Relaxed structures: Au5Sb3

In Au5Sb3, one Sb atom in 12 (site 1 of 3) was replaced by P or Pb. All runs used one cell of 32 atoms, in which the atoms and the lattice relaxed.

Au5Sb3 (Pmm2), relaxed in PBEsol:
{"group": "Pmm2", "cell": {"a": 7.594, "b": 7.597, "c": 2.95}, "sites": [["Au", "1a", 0, 0, 0.9964], ["Au", "4i", 0.2327, 0.2328, 0.4961], ["Sb", "1b", 0, 0.5, 0.6656], ["Sb", "1c", 0.5, 0, 0.3312], ["Sb", "1d", 0.5, 0.5, 0.4967]]}

Au5Sb3 (Pmm2), relaxed in HSE06:
{"group": "Pmm2", "cell": {"a": 7.691, "b": 7.695, "c": 2.98}, "sites": [["Au", "1a", 0, 0, 0.0031], ["Au", "4i", 0.234, 0.234, 0.5031], ["Sb", "1b", 0, 0.5, 0.5955], ["Sb", "1c", 0.5, 0, 0.4112], ["Sb", "1d", 0.5, 0.5, 0.5032]]}

P substituting for Sb (site 1 of 3) in Au5Sb3 (Pmm2), 1 in 12, relaxed in PBEsol:
{"group": "Fmm2", "cell": {"a": 14.515, "b": 15.813, "c": 11.737}, "sites": [["Au", "8c", 0, 0.249, 0.7499], ["Au", "8c", 0, 0.2494, 0.9981], ["Au", "16e", 0.1102, 0.1258, 0.8748], ["Au", "16e", 0.1139, 0.1319, 0.6236], ["Au", "16e", 0.1146, 0.133, 0.123], ["Au", "16e", 0.1153, 0.1332, 0.3735], ["P", "4a", 0, 0, 0.8843], ["Sb", "4a", 0, 0, 0.1438], ["Sb", "4a", 0, 0, 0.3898], ["Sb", "4a", 0, 0, 0.6669], ["Sb", "8b", 0.25, 0.25, 0.1029], ["Sb", "8b", 0.25, 0.25, 0.3546], ["Sb", "8d", 0.2497, 0, 0.8752], ["Sb", "8d", 0.2499, 0, 0.1244]]}

P substituting for Sb (site 1 of 3) in Au5Sb3 (Pmm2), 1 in 12, relaxed in r2SCAN (doubtful):
{"group": "Fmm2", "cell": {"a": 15.08, "b": 15.542, "c": 11.918}, "sites": [["Au", "8c", 0, 0.2492, 0.9977], ["Au", "8c", 0, 0.2495, 0.7503], ["Au", "16e", 0.1116, 0.1248, 0.8741], ["Au", "16e", 0.1157, 0.1322, 0.6248], ["Au", "16e", 0.1162, 0.1327, 0.1223], ["Au", "16e", 0.1164, 0.1328, 0.3744], ["P", "4a", 0, 0, 0.8647], ["Sb", "4a", 0, 0, 0.1295], ["Sb", "4a", 0, 0, 0.3689], ["Sb", "4a", 0, 0, 0.6513], ["Sb", "8b", 0.25, 0.25, 0.1198], ["Sb", "8b", 0.25, 0.25, 0.3724], ["Sb", "8d", 0.2499, 0, 0.1234], ["Sb", "8d", 0.2499, 0, 0.3748]]}

P substituting for Sb (site 1 of 3) in Au5Sb3 (Pmm2), 1 in 12, relaxed in HSE06:
{"group": "Fmm2", "cell": {"a": 14.427, "b": 16.078, "c": 12.031}, "sites": [["Au", "8c", 0, 0.2488, 0.7514], ["Au", "8c", 0, 0.2491, 0.9985], ["Au", "16e", 0.1102, 0.1249, 0.8748], ["Au", "16e", 0.1143, 0.1321, 0.625], ["Au", "16e", 0.1146, 0.1331, 0.1235], ["Au", "16e", 0.1148, 0.133, 0.3743], ["P", "4a", 0, 0, 0.8722], ["Sb", "4a", 0, 0, 0.1434], ["Sb", "4a", 0, 0, 0.3794], ["Sb", "4a", 0, 0, 0.6627], ["Sb", "8b", 0.25, 0.25, 0.0998], ["Sb", "8b", 0.25, 0.25, 0.3636], ["Sb", "8d", 0.2493, 0, 0.3759], ["Sb", "8d", 0.2494, 0, 0.1238]]}

Pb substituting for Sb (site 1 of 3) in Au5Sb3 (Pmm2), 1 in 12, relaxed in PBEsol:
{"group": "Fmm2", "cell": {"a": 14.494, "b": 15.39, "c": 12.134}, "sites": [["Au", "8c", 0, 0.2447, 0.9845], ["Au", "8c", 0, 0.2496, 0.2345], ["Au", "16e", 0.1085, 0.1294, 0.6053], ["Au", "16e", 0.1088, 0.1297, 0.8514], ["Au", "16e", 0.109, 0.1294, 0.3637], ["Au", "16e", 0.1092, 0.1294, 0.117], ["Pb", "4a", 0, 0, 0.9826], ["Sb", "4a", 0, 0, 0.2347], ["Sb", "4a", 0, 0, 0.4819], ["Sb", "4a", 0, 0, 0.7298], ["Sb", "8b", 0.25, 0.25, 0.1069], ["Sb", "8b", 0.25, 0.25, 0.3522], ["Sb", "8d", 0.2458, 0, 0.8605], ["Sb", "8d", 0.2465, 0, 0.1092]]}

Pb substituting for Sb (site 1 of 3) in Au5Sb3 (Pmm2), 1 in 12, relaxed in HSE06:
{"group": "Fmm2", "cell": {"a": 14.63, "b": 15.294, "c": 12.623}, "sites": [["Au", "8d", 0.2353, 0, 0.5102], ["Au", "8d", 0.2418, 0, 0.2587], ["Au", "16e", 0.127, 0.1138, 0.3731], ["Au", "16e", 0.1319, 0.1088, 0.6534], ["Au", "16e", 0.1327, 0.1057, 0.8923], ["Au", "16e", 0.1337, 0.1159, 0.1231], ["Pb", "4a", 0, 0, 0.526], ["Sb", "4a", 0, 0, 0.036], ["Sb", "4a", 0, 0, 0.2736], ["Sb", "4a", 0, 0, 0.7836], ["Sb", "8b", 0.25, 0.25, 0.1751], ["Sb", "8b", 0.25, 0.25, 0.4022], ["Sb", "8c", 0, 0.2395, 0.6267], ["Sb", "8c", 0, 0.2485, 0.3962]]}
